Computed properties of Sn2GeSi (P-4m2)

The starting structure is that of Si (Fd-3m), with 1/2 of the Si replaced by Sn and 1/4 of the Si replaced by Ge in one ordered arrangement.

How was it computed?
The geometry is from PBEsol (VASP, 500 eV cutoff) under symmetry constraints. Values from the machine-learned potential PET-OMat-S and r2SCAN+rVV10 (VASP) follow a separate relaxation.

Computing times, on virtual CPUs of a shared server
Method | k-points | One run
PBEsol (VASP) | 7×7×5 | 30 s on 1 CPU
r2SCAN+rVV10 (VASP) | 7×7×5 | 74 s on 1 CPU
PET-OMat-S | n/a | under 1 s on 1 CPU
One run is the wall time to compute the 4-atom cell from scratch, at fixed geometry with those k-points, plus any analysis of its bands, orbitals and charges, which differs between methods.

The hardness isn't simulated, but is estimated as 0.151 times the shear modulus, by Teter's empirical rule. In tests on known covalent crystals, that was typically within 20% of the measured hardness, and at times 50% off. It leaves out the hardening of real samples by alloying, dopants and other defects.

Where are the atoms?
The crystal is tetragonal (P-4m2). Its primitive cell in JSON:
{"lattice_angstrom": [[-4.2846, 0.0, 0.0], [0.0, -4.2846, 0.0], [0.0, 0.0, 6.0425]], "species": ["Si", "Ge", "Sn", "Sn"], "fractional": [[0.5, 0.5, 0.0], [0.0, 0.0, 0.5], [0.0, 0.5, 0.7544], [0.5, 0.0, 0.2456]]}

What does the calculation predict?
Property | PBEsol | PET-OMat-S | r2SCAN+rVV10
Band gap (eV) | 0.00 | n/a | 0.29
Formation energy (eV/atom) | 0.088 | 0.094 | 0.096
Volume per atom (Å³) | 27.73 | 29.01 | 27.79
Bulk modulus (GPa) | 57 | 48 | 62
Vickers hardness estimate (GPa) | n/a | 4.7 | 5.9

It has no band gap in PBEsol. The tight-binding model GFN1-xTB disagrees on the Vickers hardness estimate, giving 2.4 GPa.

What is known of its stability?
At 0 K, PBEsol finds no imaginary vibration at the zone centre. In PBEsol it is unstable against its elements.